Tetragonal NaMn2BiO4 from first principles

The starting structure is that of LiCu2BiO4 (P4/nmm), with Cu replaced by Mn, and Li replaced by Na.

VASP relaxed the atoms and the lattice in PBE+U, with PBE PAW potentials (O, Na_pv, Mn_pv, Bi), a 520 eV cutoff, Gaussian smearing of 0.05 eV, U = 3.9 eV on Mn d and 3×3×5 k-points along the computed cell's own vectors. r2SCAN was run once at that geometry, with no U, from the same starting spins. The spins are collinear and spin–orbit coupling is left out, so no moment has an orbital part. An atom's moment is the part within a sphere round it, so the atoms' moments needn't add up to the cell's. In a test, such moments on V to Ni lay typically 0.2 to 0.4 μB from measured ordered moments. In a test, a search of spin orders like the one below ended with antiparallel spins for three in four known antiferromagnets, and with parallel ones for seven in eight ferromagnets.

Computing times, on virtual CPUs of a shared server
Method | k-points | Work | Runs | Total CPU time
PBE+U (VASP) | 3×3×5 | 1 cell of 16 atoms, relaxed | 10 | 39 min
r2SCAN (VASP) | 3×3×5 | 1 cell of 16 atoms, fixed geometry | 1 | 12 min
A total includes any relaxation, mostly from another method's geometry, and further runs for band edges, spin states, other properties or references, whose cells and meshes can differ.

The PBE+U formation energy is against the pure elements, each relaxed by the same method but with no U on Mn. It includes the fitted corrections of Wang et al. (2021) that the Materials Project uses: −0.687 eV for each O and −1.668 eV for each Mn. In a test on known compounds, such values lay typically 0.05 eV per atom from measured enthalpies, and over 0.18 in one case of ten. It doesn't show whether the crystal is stable against other compounds.

The crystal is tetragonal (P4/nmm). Its 16-atom cell in extended XYZ format, in Å:
16
Lattice="7.7278 0 0 0 7.7278 0 0 0 4.3895" pbc="T T T"
O 1.9 0 3.565
O 0 5.828 0.824
O 5.828 0 3.565
O 1.964 3.864 0.824
O 0 1.9 0.824
O 3.864 1.964 3.565
O 5.764 3.864 0.824
O 3.864 5.764 3.565
Na 0 0 2.195
Na 3.864 3.864 2.195
Mn 1.932 1.932 0
Mn 1.932 5.796 0
Mn 5.796 5.796 0
Mn 5.796 1.932 0
Bi 0 3.864 1.829
Bi 3.864 0 2.561

Spin moments in μB, in the same order of atoms:
PBE+U: 0.00 0.00 0.00 0.00 0.00 0.00 0.00 0.00 0.00 0.00 4.53 −4.53 4.53 −4.53 0.00 0.00
r2SCAN: 0.00 0.00 0.00 0.00 0.00 0.00 0.00 0.00 0.00 0.00 4.39 −4.39 4.39 −4.39 0.00 0.00

Net spin moment of the 16-atom cell: PBE+U gives 0.00 μB, r2SCAN gives 0.00 μB
Formation energy: PBE+U gives −1.729 eV/atom
Volume: PBE+U gives 16.38 Å³ per atom

In PBE+U the state given has antiparallel spins that cancel, and a gap at the computed k-points. Its spins started with sizes of 5 μB on Mn. The crystal was first relaxed from a start with parallel spins, and two other patterns of signs were then tried at that geometry. The lower lay 33 meV per atom of Mn below the first state, so it was relaxed in its turn and is the one given. The first had parallel spins, with a net moment of 19.97 μB for this cell. An order that wasn't tried may lie lower. The relaxation kept the symmetry of the atoms and their starting spins. Any distortions of under 0.02 Å were then averaged out.